Relaxed structures: LaNbS4

In LaNbS4, a fraction x of the Nb atoms was replaced by Ta. Every composition used one cell of 12 atoms with 2 of these sites, and the atoms and the lattice relaxed.

LaNbS4 (C2/c), relaxed in HSE06 (our DFT code):
{"group": "C2/c", "cell": {"a": 8.137, "b": 13.827, "c": 6.186, "beta": 126.23}, "sites": [["La", "4e", 0, 0.1285, 0.75], ["Nb", "4e", 0, 0.4145, 0.25], ["S", "8f", 0.1288, 0.2949, 0.1312], ["S", "8f", 0.2386, 0.4663, 0.7222]]}

LaNbS4 (C2/c), relaxed in MS1 (VASP):
{"group": "C2/c", "cell": {"a": 8.195, "b": 13.935, "c": 6.221, "beta": 126.46}, "sites": [["La", "4e", 0, 0.1289, 0.75], ["Nb", "4e", 0, 0.4141, 0.25], ["S", "8f", 0.1309, 0.2949, 0.1339], ["S", "8f", 0.2392, 0.4667, 0.7215]]}

La2TaNbS8 (C2), relaxed in PBEsol (our DFT code):
{"group": "C2", "cell": {"a": 8.006, "b": 13.61, "c": 6.139, "beta": 125.67}, "sites": [["La", "2a", 0, 0.8699, 0], ["La", "2b", 0, 0.1293, 0.5], ["Nb", "2a", 0, 0.4161, 0], ["S", "4c", 0.1249, 0.2928, 0.8732], ["S", "4c", 0.1273, 0.7074, 0.3774], ["S", "4c", 0.2382, 0.4657, 0.4755], ["S", "4c", 0.2403, 0.5351, 0.9746], ["Ta", "2b", 0, 0.5826, 0.5]]}

La2TaNbS8 (C2), relaxed in r2SCAN (our DFT code):
{"group": "C2", "cell": {"a": 8.19, "b": 13.831, "c": 6.201, "beta": 126.24}, "sites": [["La", "2a", 0, 0.8703, 0], ["La", "2b", 0, 0.129, 0.5], ["Nb", "2a", 0, 0.4137, 0], ["S", "4c", 0.133, 0.2939, 0.8871], ["S", "4c", 0.1345, 0.706, 0.3898], ["S", "4c", 0.2361, 0.466, 0.4713], ["S", "4c", 0.2393, 0.5352, 0.9704], ["Ta", "2b", 0, 0.5849, 0.5]]}

La2TaNbS8 (C2), relaxed in MS1 (VASP):
{"group": "C2", "cell": {"a": 8.199, "b": 13.922, "c": 6.205, "beta": 126.32}, "sites": [["La", "2a", 0, 0.8702, 0], ["La", "2b", 0, 0.1293, 0.5], ["Nb", "2a", 0, 0.4139, 0], ["S", "4c", 0.1326, 0.2949, 0.8864], ["S", "4c", 0.1337, 0.7049, 0.3887], ["S", "4c", 0.2364, 0.467, 0.4714], ["S", "4c", 0.2394, 0.5341, 0.9704], ["Ta", "2b", 0, 0.5849, 0.5]]}
